Relaxed structures: LaCuO2

In LaCuO2, one Cu atom in 8 was replaced by Li or Ge. All runs used one cell of 32 atoms, in which the atoms and the lattice relaxed.

LaCuO2 (R-3m), relaxed in r2SCAN+D3(BJ)-ATM:
{"group": "R-3m", "cell": {"a": 3.842, "c": 16.865}, "sites": [["Cu", "3b", 0, 0, 0.5], ["La", "3a", 0, 0, 0], ["O", "6c", 0, 0, 0.3938]]}

Li substituting for Cu in LaCuO2 (R-3m), 1 in 8, relaxed in HSE06:
{"group": "R-3m", "cell": {"a": 7.648, "c": 34.197}, "sites": [["Cu", "3b", 0, 0, 0.5], ["Cu", "9d", 0, 0.5, 0.5], ["Cu", "9e", 0, 0.5, 0], ["La", "6c", 0, 0, 0.2501], ["La", "18h", 0.0023, 0.5012, 0.7503], ["Li", "3a", 0, 0, 0], ["O", "6c", 0, 0, 0.0527], ["O", "6c", 0, 0, 0.4471], ["O", "18h", 0.0001, 0.5001, 0.9473], ["O", "18h", 0.0013, 0.5007, 0.4471]]}

Li substituting for Cu in LaCuO2 (R-3m), 1 in 8, relaxed in PBEsol:
{"group": "R-3m", "cell": {"a": 7.623, "c": 33.706}, "sites": [["Cu", "3b", 0, 0, 0.5], ["Cu", "9d", 0, 0.5, 0.5], ["Cu", "9e", 0, 0.5, 0], ["La", "6c", 0, 0, 0.2504], ["La", "18h", 0.0025, 0.5012, 0.7506], ["Li", "3a", 0, 0, 0], ["O", "6c", 0, 0, 0.0535], ["O", "6c", 0, 0, 0.4469], ["O", "18h", 0.0009, 0.5004, 0.053], ["O", "18h", 0.0027, 0.5013, 0.4469]]}

Li substituting for Cu in LaCuO2 (R-3m), 1 in 8, relaxed in r2SCAN:
{"group": "R-3m", "cell": {"a": 7.681, "c": 33.959}, "sites": [["Cu", "3a", 0, 0, 0], ["Cu", "9d", 0, 0.5, 0.5], ["Cu", "9e", 0, 0.5, 0], ["La", "6c", 0, 0, 0.2497], ["La", "18h", 0.0024, 0.5012, 0.2505], ["Li", "3b", 0, 0, 0.5], ["O", "6c", 0, 0, 0.0529], ["O", "6c", 0, 0, 0.4469], ["O", "18h", 0.0006, 0.5003, 0.5528], ["O", "18h", 0.0024, 0.5012, 0.9471]]}

Li substituting for Cu in LaCuO2 (R-3m), 1 in 8, relaxed in r2SCAN+D3(BJ)-ATM:
{"group": "R-3m", "cell": {"a": 7.66, "c": 33.904}, "sites": [["Cu", "3b", 0, 0, 0.5], ["Cu", "9d", 0, 0.5, 0.5], ["Cu", "9e", 0, 0.5, 0], ["La", "6c", 0, 0, 0.2503], ["La", "18h", 0.0024, 0.5012, 0.7505], ["Li", "3a", 0, 0, 0], ["O", "6c", 0, 0, 0.053], ["O", "6c", 0, 0, 0.4471], ["O", "18h", 0.0006, 0.5003, 0.0528], ["O", "18h", 0.0023, 0.5012, 0.4471]]}

Ge substituting for Cu in LaCuO2 (R-3m), 1 in 8, spin-polarized, relaxed in HSE06:
32
Lattice="3.8421 6.6547 0 3.8502 -6.6594 0.0089 -3.8579 -2.2091 -11.2305" pbc="T T T"
La 1.877 -5.548 -11.2
La -0.015 -2.213 -11.204
La 3.82 -2.183 -11.2
O -0.039 -6.635 -10.213
O -1.977 -3.356 -10.228
O 1.932 -3.337 -10.193
O -0.005 0.059 -10.228
Cu 1.883 -3.308 -8.386
Cu 0.014 0.012 -8.422
Cu 3.773 0.037 -8.407
Cu 1.916 3.305 -8.422
O 1.845 -3.286 -6.581
O 0.002 -0.04 -6.614
O 3.784 0.031 -6.599
O 1.955 3.341 -6.614
La 5.691 -1.07 -5.698
La 3.816 -4.424 -5.612
La 1.91 -1.105 -5.502
La 3.83 2.221 -5.502
O 1.908 -5.541 -4.634
O 3.829 -2.213 -4.634
O 1.866 1.138 -4.565
O 0.088 -2.272 -4.281
Cu 4.406 -2.217 -2.815
Cu 6.042 0.616 -2.815
Cu 1.827 1.16 -2.762
Ge 3.007 4.916 -2.784
O 3.862 4.422 -1.239
O 3.843 -2.205 -0.991
O 1.914 1.11 -0.962
O 5.749 1.097 -0.991
La 1.932 -3.336 -0.123

Ge substituting for Cu in LaCuO2 (R-3m), 1 in 8, spin-polarized, relaxed in PBEsol:
32
Lattice="3.8287 6.6315 0 3.8335 -6.6342 0.0074 -3.8414 -2.2032 -11.0265" pbc="T T T"
La 1.867 -5.524 -10.969
La 3.801 -2.175 -10.969
O -1.936 -3.34 -10.067
O 0.008 0.027 -10.067
O -0.056 -6.602 -10.011
O 1.886 -3.302 -10.025
Cu -1.872 -3.331 -8.281
Cu 0.032 -0.034 -8.281
Cu 1.823 -3.266 -8.238
Cu 3.737 0.05 -8.227
O 1.813 -3.26 -6.452
O 0.008 -0.059 -6.491
O 1.967 3.334 -6.491
O 3.76 0.036 -6.439
La 3.797 -4.405 -5.566
La 5.677 -1.07 -5.586
La 1.897 -1.1 -5.374
La 3.813 2.219 -5.374
O 1.918 -5.508 -4.539
O 3.812 -2.227 -4.539
O 1.824 1.154 -4.493
O 0.105 -2.274 -4.197
Cu 2.313 -6.059 -2.78
Cu 4.487 -2.293 -2.78
Cu 1.695 1.229 -2.713
Ge 2.978 4.909 -2.715
O 3.843 4.41 -1.167
O 3.827 -2.22 -1.011
O 5.748 1.107 -1.011
O 1.873 1.126 -0.937
La 1.926 -3.325 -0.123
La 3.826 -0.001 -0.044

Ge substituting for Cu in LaCuO2 (R-3m), 1 in 8, spin-polarized, relaxed in r2SCAN:
32
Lattice="3.8576 6.6815 0 3.8614 -6.6837 0.003 -3.8636 -2.2237 -11.115" pbc="T T T"
La 1.883 -5.567 -11.059
La 3.832 -2.192 -11.059
O -0.057 -6.651 -10.095
O -1.956 -3.376 -10.141
O 1.912 -3.334 -10.093
O 0.014 0.037 -10.141
Cu -1.891 -3.369 -8.349
Cu 1.852 -3.299 -8.299
Cu 0.041 -0.023 -8.349
Cu 3.765 0.051 -8.303
O 0.02 -0.062 -6.553
O 1.989 3.35 -6.553
O 1.83 -3.287 -6.507
O 3.788 0.038 -6.508
La 1.863 -7.76 -5.661
La 3.831 -4.442 -5.606
La 1.917 -1.112 -5.411
La 3.848 2.232 -5.411
O 1.94 -5.562 -4.584
O 3.855 -2.244 -4.584
O 1.847 1.158 -4.518
O 0.103 -2.29 -4.213
Cu 2.305 -6.11 -2.805
Cu 4.512 -2.286 -2.805
Cu 1.76 1.208 -2.73
Ge 3 4.946 -2.744
O 3.862 4.449 -1.2
O 3.855 -2.225 -1.022
O 5.781 1.11 -1.022
O 1.888 1.134 -0.944
La 1.934 -3.346 -0.153
La 3.851 0.001 -0.029

Ge substituting for Cu in LaCuO2 (R-3m), 1 in 8, spin-polarized, relaxed in r2SCAN+D3(BJ)-ATM:
32
Lattice="3.8488 6.6664 0 3.8528 -6.6686 0.0061 -3.8593 -2.216 -11.0938" pbc="T T T"
La 1.878 -5.553 -11.034
La 3.821 -2.187 -11.034
O -0.06 -6.635 -10.076
O -1.957 -3.369 -10.121
O 1.907 -3.326 -10.072
O 0.012 0.042 -10.121
Cu -1.896 -3.363 -8.331
Cu 1.846 -3.291 -8.281
Cu 0.037 -0.015 -8.331
Cu 3.752 0.053 -8.287
O 1.823 -3.277 -6.492
O 0.015 -0.057 -6.538
O 3.775 0.04 -6.495
O 1.979 3.344 -6.538
La 1.856 -7.741 -5.649
La 3.816 -4.428 -5.592
La 1.909 -1.106 -5.397
La 3.834 2.229 -5.397
O 1.927 -5.545 -4.568
O 3.838 -2.234 -4.568
O 1.839 1.158 -4.507
O 0.102 -2.284 -4.205
Cu 2.297 -6.104 -2.798
Cu 4.508 -2.275 -2.798
Cu 1.757 1.205 -2.722
Ge 2.993 4.935 -2.739
O 3.855 4.438 -1.203
O 3.848 -2.219 -1.02
O 5.768 1.106 -1.02
O 1.889 1.129 -0.94
La 1.933 -3.341 -0.156
La 3.844 0 -0.025
